Relaxed structures: Mg2Zr3O8

One point defect at a time was put into Mg2Zr3O8: O vacancy (next to 1 Mg and 3 Zr); Zr-on-Mg antisite (4-fold site); Mg-on-Zr antisite. The perfect cell has 26 atoms. Its lattice was held, and the atoms relaxed.

Mg2Zr3O8 (P63mc), relaxed in r2SCAN (VASP):
{"group": "P6_3mc", "cell": {"a": 6.374, "c": 9.268}, "sites": [["Mg", "2b", "1/3", "2/3", 0.5301], ["Mg", "2b", "1/3", "2/3", 0.9023], ["O", "2a", 0, 0, 0.352], ["O", "2b", "1/3", "2/3", 0.1225], ["O", "6c", 0.0376, 0.5188, 0.3738], ["O", "6c", 0.1713, 0.3427, 0.6455], ["Zr", "6c", 0.1643, 0.3286, 0.2429]]}

A neutral O vacancy (next to 1 Mg and 3 Zr) in Mg2Zr3O8 (P63mc), 26-atom cell, relaxed in r2SCAN (VASP):
{"group": "P3m1", "cell": {"a": 6.374, "c": 9.268}, "sites": [["Mg", "1b", "1/3", "2/3", 0.5291], ["Mg", "1b", "1/3", "2/3", 0.9014], ["Mg", "1c", "2/3", "1/3", 0.0317], ["Mg", "1c", "2/3", "1/3", 0.4169], ["O", "1a", 0, 0, 0.3514], ["O", "1a", 0, 0, 0.8553], ["O", "1b", "1/3", "2/3", 0.121], ["O", "3d", 0.037, 0.5185, 0.3731], ["O", "3d", 0.1706, 0.3413, 0.6452], ["O", "3d", 0.3397, 0.1699, 0.1425], ["O", "3d", 0.5192, 0.0384, 0.8717], ["Zr", "3d", 0.1641, 0.3283, 0.242], ["Zr", "3d", 0.3268, 0.1634, 0.7443]]}

A neutral O vacancy (next to 1 Mg and 3 Zr) in Mg2Zr3O8 (P63mc), 26-atom cell, relaxed in PBE (VASP):
{"group": "P3m1", "cell": {"a": 6.4, "c": 9.432}, "sites": [["Mg", "1b", "1/3", "2/3", 0.5284], ["Mg", "1b", "1/3", "2/3", 0.9044], ["Mg", "1c", "2/3", "1/3", 0.0322], ["Mg", "1c", "2/3", "1/3", 0.4218], ["O", "1a", 0, 0, 0.3504], ["O", "1a", 0, 0, 0.854], ["O", "1b", "1/3", "2/3", 0.1221], ["O", "3d", 0.0368, 0.5184, 0.3723], ["O", "3d", 0.1693, 0.3386, 0.6449], ["O", "3d", 0.3375, 0.1688, 0.1425], ["O", "3d", 0.519, 0.0381, 0.87], ["Zr", "3d", 0.164, 0.328, 0.2425], ["Zr", "3d", 0.326, 0.163, 0.7443]]}

A neutral Zr-on-Mg antisite (4-fold site) in Mg2Zr3O8 (P63mc), 26-atom cell, relaxed in r2SCAN (VASP):
{"group": "P3m1", "cell": {"a": 6.374, "c": 9.268}, "sites": [["Mg", "1b", "1/3", "2/3", 0.5188], ["Mg", "1c", "2/3", "1/3", 0.0265], ["Mg", "1c", "2/3", "1/3", 0.4005], ["O", "1a", 0, 0, 0.3493], ["O", "1a", 0, 0, 0.8764], ["O", "1b", "1/3", "2/3", 0.114], ["O", "1c", "2/3", "1/3", 0.6206], ["O", "3d", 0.0409, 0.5205, 0.3724], ["O", "3d", 0.1975, 0.395, 0.6713], ["O", "3d", 0.3477, 0.1738, 0.1469], ["O", "3d", 0.5196, 0.0393, 0.8788], ["Zr", "1b", "1/3", "2/3", 0.85], ["Zr", "3d", 0.1644, 0.3288, 0.2365], ["Zr", "3d", 0.3136, 0.1568, 0.7378]]}

A neutral Zr-on-Mg antisite (4-fold site) in Mg2Zr3O8 (P63mc), 26-atom cell, relaxed in PBE (VASP):
{"group": "P3m1", "cell": {"a": 6.4, "c": 9.432}, "sites": [["Mg", "1b", "1/3", "2/3", 0.5173], ["Mg", "1c", "2/3", "1/3", 0.0275], ["Mg", "1c", "2/3", "1/3", 0.4047], ["O", "1a", 0, 0, 0.3487], ["O", "1a", 0, 0, 0.8744], ["O", "1b", "1/3", "2/3", 0.1174], ["O", "1c", "2/3", "1/3", 0.6226], ["O", "3d", 0.0396, 0.5198, 0.3719], ["O", "3d", 0.1966, 0.3932, 0.6707], ["O", "3d", 0.3447, 0.1724, 0.1461], ["O", "3d", 0.5192, 0.0384, 0.878], ["Zr", "1b", "1/3", "2/3", 0.8465], ["Zr", "3d", 0.1644, 0.3287, 0.2368], ["Zr", "3d", 0.314, 0.157, 0.7391]]}

A neutral Mg-on-Zr antisite in Mg2Zr3O8 (P63mc), 26-atom cell, spin-polarized, relaxed in r2SCAN (VASP):
26
Lattice="6.3741 0 0 -3.1871 5.5201 0 0 0 9.2684" pbc="T T T"
Mg 3.305 1.772 0.312
O 0.03 3.663 1.162
O 1.673 0.93 1.334
O 4.804 0.906 1.345
O 3.218 3.607 1.334
Zr -1.587 4.597 2.24
Zr 0.045 1.793 2.252
Zr 1.657 4.585 2.252
O -3.151 5.499 3.275
O -1.39 2.841 3.451
O 1.441 2.848 3.471
O 0.032 5.304 3.451
Mg 3.223 1.819 3.846
Mg -0.068 3.719 4.857
O 3.166 1.852 5.813
O -0.064 1.965 5.938
O -1.594 4.6 5.881
O 1.453 4.592 5.938
Zr 1.628 0.853 6.922
Zr 3.262 3.683 6.922
Mg 4.756 0.934 7.011
O -3.178 5.515 7.822
O 1.581 2.768 7.916
O 3.136 0.208 8.133
O 4.575 2.7 8.133
Mg -0.084 3.729 8.431

A neutral Mg-on-Zr antisite in Mg2Zr3O8 (P63mc), 26-atom cell, spin-polarized, relaxed in PBE (VASP):
26
Lattice="6.3996 0 0 -3.1998 5.5422 0 0 0 9.4324" pbc="T T T"
Mg 3.246 1.821 0.285
O 0.028 3.679 1.175
O 1.659 0.93 1.356
O 4.799 0.924 1.352
O 3.224 3.64 1.356
Zr 0.022 1.807 2.289
Zr -1.602 4.62 2.267
Zr 1.646 4.62 2.289
O -3.177 5.529 3.304
O -1.406 2.858 3.498
O 1.435 2.866 3.525
O 0.022 5.331 3.498
Mg 3.223 1.834 3.911
Mg -0.083 3.742 4.985
O 3.115 1.896 5.897
O -1.67 4.659 5.95
O -0.083 2.019 6.161
O 1.41 4.604 6.161
Zr 1.593 0.88 7.027
Zr 3.234 3.722 7.027
Mg 4.783 0.933 7.074
O -3.175 5.528 7.98
O 3.191 0.118 8.188
O 4.693 2.719 8.188
O 1.811 2.649 8.263
Mg 0.056 3.662 8.551
